Relaxed structures: InAl3As2Sb2

In InAl3As2Sb2, a fraction x of the As atoms was replaced by P. Every composition used one cell of 8 atoms with 2 of these sites, and the atoms and the lattice relaxed.

InAl3As2Sb2 (Cm), relaxed in HSE06 (our DFT code):
{"group": "Cm", "cell": {"a": 15.699, "b": 4.263, "c": 7.352, "beta": 117.36}, "sites": [["Al", "2a", 0.008, 0.5, 0.8579], ["Al", "2a", 0.2489, 0, 0.925], ["Al", "2a", 0.2515, 0.5, 0.4048], ["As", "2a", 0.1905, 0.5, 0.0256], ["As", "2a", 0.4278, 0, 0.0809], ["In", "2a", 0.4931, 0.5, 0.3124], ["Sb", "2a", 0.1914, 0, 0.5214], ["Sb", "2a", 0.4408, 0.5, 0.624]]}

InAl3As2Sb2 (Cm), relaxed in SCAN+rVV10 (VASP):
{"group": "Cm", "cell": {"a": 15.654, "b": 4.247, "c": 7.325, "beta": 117.25}, "sites": [["Al", "2a", 0.0083, 0.5, 0.8579], ["Al", "2a", 0.2495, 0, 0.9268], ["Al", "2a", 0.251, 0.5, 0.4037], ["As", "2a", 0.1904, 0.5, 0.0253], ["As", "2a", 0.428, 0, 0.0807], ["In", "2a", 0.4934, 0.5, 0.3127], ["Sb", "2a", 0.1911, 0, 0.522], ["Sb", "2a", 0.4403, 0.5, 0.6229]]}

InAl3As2Sb2 (Cm), relaxed in SCAN0 (VASP):
{"group": "Cm", "cell": {"a": 15.608, "b": 4.229, "c": 7.293, "beta": 117.28}, "sites": [["Al", "2a", 0.0082, 0.5, 0.8578], ["Al", "2a", 0.2495, 0, 0.9267], ["Al", "2a", 0.2512, 0.5, 0.4043], ["As", "2a", 0.1904, 0.5, 0.0255], ["As", "2a", 0.428, 0, 0.0812], ["In", "2a", 0.4933, 0.5, 0.3122], ["Sb", "2a", 0.191, 0, 0.5217], ["Sb", "2a", 0.4404, 0.5, 0.6226]]}

InAl3As2Sb2 (Cm), relaxed in LDA (CP2K):
{"group": "Cm", "cell": {"a": 15.549, "b": 4.219, "c": 7.266, "beta": 117.33}, "sites": [["Al", "2a", 0.0085, 0.5, 0.8581], ["Al", "2a", 0.2486, 0, 0.9247], ["Al", "2a", 0.2517, 0.5, 0.4055], ["As", "2a", 0.1906, 0.5, 0.0256], ["As", "2a", 0.4274, 0, 0.0798], ["In", "2a", 0.493, 0.5, 0.3125], ["Sb", "2a", 0.1913, 0, 0.521], ["Sb", "2a", 0.4408, 0.5, 0.6247]]}

InAl3AsPSb2 (Cm), relaxed in HSE06 (our DFT code):
{"group": "Cm", "cell": {"a": 15.534, "b": 4.224, "c": 7.285, "beta": 117.28}, "sites": [["Al", "2a", 0.0124, 0.5, 0.8629], ["Al", "2a", 0.2458, 0, 0.9276], ["Al", "2a", 0.251, 0.5, 0.3976], ["As", "2a", 0.4261, 0, 0.0783], ["In", "2a", 0.4925, 0.5, 0.3112], ["P", "2a", 0.1908, 0.5, 0.0269], ["Sb", "2a", 0.1917, 0, 0.5211], ["Sb", "2a", 0.4418, 0.5, 0.6265]]}

InAl3AsPSb2 (Cm), relaxed in PBEsol (our DFT code):
{"group": "Cm", "cell": {"a": 15.488, "b": 4.216, "c": 7.259, "beta": 117.2}, "sites": [["Al", "2a", 0.0132, 0.5, 0.8645], ["Al", "2a", 0.2453, 0, 0.9272], ["Al", "2a", 0.2513, 0.5, 0.3974], ["As", "2a", 0.4255, 0, 0.0775], ["In", "2a", 0.492, 0.5, 0.3104], ["P", "2a", 0.1911, 0.5, 0.0267], ["Sb", "2a", 0.1913, 0, 0.5203], ["Sb", "2a", 0.4422, 0.5, 0.628]]}

InAl3AsPSb2 (Cm), relaxed in r2SCAN (our DFT code):
{"group": "Cm", "cell": {"a": 15.553, "b": 4.226, "c": 7.288, "beta": 117.23}, "sites": [["Al", "2a", 0.0125, 0.5, 0.8631], ["Al", "2a", 0.2462, 0, 0.928], ["Al", "2a", 0.2509, 0.5, 0.3974], ["As", "2a", 0.426, 0, 0.0778], ["In", "2a", 0.4925, 0.5, 0.3111], ["P", "2a", 0.1908, 0.5, 0.0268], ["Sb", "2a", 0.1916, 0, 0.521], ["Sb", "2a", 0.4417, 0.5, 0.6267]]}

InAl3AsPSb2 (Cm), relaxed in SCAN+rVV10 (VASP):
{"group": "Cm", "cell": {"a": 15.485, "b": 4.21, "c": 7.256, "beta": 117.15}, "sites": [["Al", "2a", 0.0128, 0.5, 0.8624], ["Al", "2a", 0.246, 0, 0.9301], ["Al", "2a", 0.2508, 0.5, 0.3981], ["As", "2a", 0.4259, 0, 0.0767], ["In", "2a", 0.4927, 0.5, 0.3093], ["P", "2a", 0.1908, 0.5, 0.0279], ["Sb", "2a", 0.1913, 0, 0.5226], ["Sb", "2a", 0.4418, 0.5, 0.6248]]}

InAl3AsPSb2 (Cm), relaxed in SCAN0 (VASP):
{"group": "Cm", "cell": {"a": 15.449, "b": 4.192, "c": 7.229, "beta": 117.22}, "sites": [["Al", "2a", 0.0125, 0.5, 0.8626], ["Al", "2a", 0.2465, 0, 0.9291], ["Al", "2a", 0.2508, 0.5, 0.3981], ["As", "2a", 0.4264, 0, 0.0783], ["In", "2a", 0.4925, 0.5, 0.3102], ["P", "2a", 0.1908, 0.5, 0.0271], ["Sb", "2a", 0.191, 0, 0.5215], ["Sb", "2a", 0.4416, 0.5, 0.625]]}

InAl3AsPSb2 (Cm), relaxed in LDA (CP2K):
{"group": "Cm", "cell": {"a": 15.393, "b": 4.182, "c": 7.199, "beta": 117.24}, "sites": [["Al", "2a", 0.0126, 0.5, 0.8629], ["Al", "2a", 0.2456, 0, 0.9274], ["Al", "2a", 0.2513, 0.5, 0.3988], ["As", "2a", 0.4257, 0, 0.0769], ["In", "2a", 0.4925, 0.5, 0.311], ["P", "2a", 0.1908, 0.5, 0.027], ["Sb", "2a", 0.1916, 0, 0.5208], ["Sb", "2a", 0.4419, 0.5, 0.6272]]}

InAl3P2Sb2 (Cm), relaxed in HSE06 (our DFT code):
{"group": "Cm", "cell": {"a": 15.34, "b": 4.193, "c": 7.22, "beta": 117.06}, "sites": [["Al", "2a", 0.0114, 0.5, 0.8686], ["Al", "2a", 0.2499, 0, 0.9301], ["Al", "2a", 0.2507, 0.5, 0.3967], ["In", "2a", 0.4891, 0.5, 0.3028], ["P", "2a", 0.192, 0.5, 0.0267], ["P", "2a", 0.4266, 0, 0.0794], ["Sb", "2a", 0.1901, 0, 0.5194], ["Sb", "2a", 0.4421, 0.5, 0.6283]]}

InAl3P2Sb2 (Cm), relaxed in PBEsol (our DFT code):
{"group": "Cm", "cell": {"a": 15.289, "b": 4.185, "c": 7.194, "beta": 116.95}, "sites": [["Al", "2a", 0.0123, 0.5, 0.8705], ["Al", "2a", 0.2496, 0, 0.9295], ["Al", "2a", 0.2509, 0.5, 0.396], ["In", "2a", 0.4884, 0.5, 0.3024], ["P", "2a", 0.1924, 0.5, 0.0259], ["P", "2a", 0.4263, 0, 0.0793], ["Sb", "2a", 0.1897, 0, 0.5184], ["Sb", "2a", 0.4423, 0.5, 0.6301]]}

InAl3P2Sb2 (Cm), relaxed in r2SCAN (our DFT code):
{"group": "Cm", "cell": {"a": 15.362, "b": 4.196, "c": 7.226, "beta": 117.0}, "sites": [["Al", "2a", 0.0115, 0.5, 0.8686], ["Al", "2a", 0.2502, 0, 0.9304], ["Al", "2a", 0.2506, 0.5, 0.3965], ["In", "2a", 0.4891, 0.5, 0.303], ["P", "2a", 0.192, 0.5, 0.0267], ["P", "2a", 0.4265, 0, 0.0789], ["Sb", "2a", 0.1901, 0, 0.5195], ["Sb", "2a", 0.4418, 0.5, 0.6284]]}

InAl3P2Sb2 (Cm), relaxed in SCAN+rVV10 (VASP):
{"group": "Cm", "cell": {"a": 15.296, "b": 4.182, "c": 7.191, "beta": 116.9}, "sites": [["Al", "2a", 0.0118, 0.5, 0.8704], ["Al", "2a", 0.2502, 0.5, 0.3932], ["Al", "2a", 0.2505, 0, 0.9297], ["In", "2a", 0.4895, 0.5, 0.3062], ["P", "2a", 0.1919, 0.5, 0.0237], ["P", "2a", 0.4268, 0, 0.0814], ["Sb", "2a", 0.19, 0, 0.5179], ["Sb", "2a", 0.4414, 0.5, 0.6295]]}

InAl3P2Sb2 (Cm), relaxed in SCAN0 (VASP):
{"group": "Cm", "cell": {"a": 15.278, "b": 4.165, "c": 7.168, "beta": 117.01}, "sites": [["Al", "2a", 0.0113, 0.5, 0.8689], ["Al", "2a", 0.2504, 0, 0.9303], ["Al", "2a", 0.2504, 0.5, 0.3952], ["In", "2a", 0.4898, 0.5, 0.305], ["P", "2a", 0.1917, 0.5, 0.0249], ["P", "2a", 0.427, 0, 0.0812], ["Sb", "2a", 0.1899, 0, 0.5188], ["Sb", "2a", 0.4415, 0.5, 0.6277]]}
